In4Ga2AlAs7 (R3m)

The starting structure is that of InAs (F-43m), with 1/7 of the In replaced by Al and 2/7 of the In replaced by Ga in one ordered arrangement.

How was it computed?
Structure relaxed by r2SCAN in our DFT code. Also run on that structure: the hybrid HSE06 (our DFT code).

Computing times, on virtual CPUs of a shared AMD EPYC server
Method | k-points | One run
r2SCAN (our DFT code) | 7×7×7 | 3.2 min on 2 CPUs
TASK (VASP) | 7×7×7 | not given
r2SCAN0 (our DFT code) | 4×4×4 | 2.3 min on 8 CPUs
HSE06 (our DFT code) | 4×4×4 | 2.2 min on 6 CPUs
One run is the wall time to compute the 14-atom cell from scratch, at fixed geometry with those k-points, plus any analysis of its bands, orbitals and charges, which differs between methods. Semilocal runs correct the energies, forces and stresses of HSE06 (our DFT code) for a coarse k-mesh, and a single run's time leaves them out.

For the thermal conductivity, force constants were fitted to randomly displaced supercells, with k-meshes of their own, for the phonons' Boltzmann equation with three-phonon, four-phonon and isotope scattering. The crystal is perfect, ordered and at its 0 K volume, and conduction and scattering by electrons are left out. With r2SCAN or PBEsol, half of about 90 measured crystals came within a fifth and nine in ten within a factor of 2, not counting the softest and most anharmonic, for which no value is given. Where a gap was too narrow for Born charges, long-range dipole forces are left out, which in tests changed a value by up to about 10%. A random alloy can conduct several times less than an ordered one, and tens of times less if its masses differ widely. A learned potential lacks long-range dipole forces, and is typically 10 to 25% from DFT. The HSE06 k-mesh is coarse, which can put its gap about 0.1 eV off.

Where are the atoms?
data_In4Ga2AlAs7
_symmetry_space_group_name_H-M 'R3m'
_symmetry_Int_Tables_number 160
_cell_length_a 4.187
_cell_length_b 4.187
_cell_length_c 71.977
_cell_angle_alpha 90
_cell_angle_beta 90
_cell_angle_gamma 120
loop_
_atom_site_label
_atom_site_fract_x
_atom_site_fract_y
_atom_site_fract_z
Al1 0 0 0.7478
Ga1 0 0 0.0364
Ga2 0 0 0.6086
As1 0 0 0.0024
As2 0 0 0.7136
As3 0 0 0.4247
As4 0 0 0.1415
As5 0 0 0.8581
As6 0 0 0.5745
As7 0 0 0.2857
In1 0 0 0.4615
In2 0 0 0.1781
In3 0 0 0.8946
In4 0 0 0.3225

What does the calculation predict?
Method | Band gap (eV) | Formation energy (eV/atom) | Volume per atom (Å³) | Mean lattice thermal conductivity at 300 K (W/(m K))
r2SCAN | 0.17 | −0.414 | 26.02 | 14.8
HSE06 | 0.53 | n/a | n/a | n/a

The r2SCAN gap is so narrow that the bands may be crossed or inverted. r2SCAN0 typically makes a semiconductor's gap 0.7 eV too wide. The hybrid r2SCAN0 in our DFT code disagrees on the band gap, giving 1.34 eV. The machine-learned potential PET-OMAD-S+D3(BJ) disagrees on the formation energy, giving −0.174 eV/atom.

What is known of its stability?
At 0 K, r2SCAN finds no imaginary vibration at the zone centre.